Orthorhombic SrPbO3 from first principles

SrPbO3 was modelled from SrRuO3 (Cmcm) by replacing Ru by Pb, then relaxing it anew from a structure of space group Imma.

Structure relaxed by PBE in the program VASP. Also run on that structure: the hybrid PBE0@PBE (GPAW). Relaxed separately: the machine-learned potential SevenNet-0.

Computing times, on virtual CPUs of a shared server
Method | k-points | One run
PBE (VASP) | 6×6×6 | not given
PBE0@PBE (GPAW) | 3×3×3 | 3 min on 4 CPUs
SevenNet-0 | n/a | under 1 s on 1 CPU
One run is the wall time to compute the 10-atom cell from scratch, at fixed geometry with those k-points, plus any analysis of its bands, orbitals and charges, which differs between methods.

Spin-orbit coupling is left out of the properties listed below, though the crystal holds Pb.

The crystal is orthorhombic, Imma (No. 74), with a = 6.011 Å, b = 8.524 Å, c = 6.048 Å. Its sites are O 8g (1/4, 0.063, 1/4), 4e (0, 1/4, 0.606); Sr 4e (0, 1/4, 0.020); Pb 4b (0, 0, 1/2). Sr has 5 O at 2.51 to 2.59 Å; Pb has 6 O at 2.20 to 2.22 Å.

Band gap (eV): PBE gives 0.45, PBE0@PBE gives 1.55
Formation energy (eV/atom): PBE gives −1.720, SevenNet-0 gives −1.757
Volume per atom (Å³): PBE gives 15.49, SevenNet-0 gives 15.49
Bulk modulus (GPa): SevenNet-0 gives 102
Harmonic-mean electron mass (m_e): PBE gives 0.445

In PBE the gap is nearly direct; the valence edge is mainly O p; the conduction edge is mainly O p.

A sample of this composition has been made, with a cell that fits Pnma (Ksepko et al., 2023).

At 0 K, SevenNet-0 finds it unstable, with imaginary vibration at the zone centre (down to 44i cm⁻¹).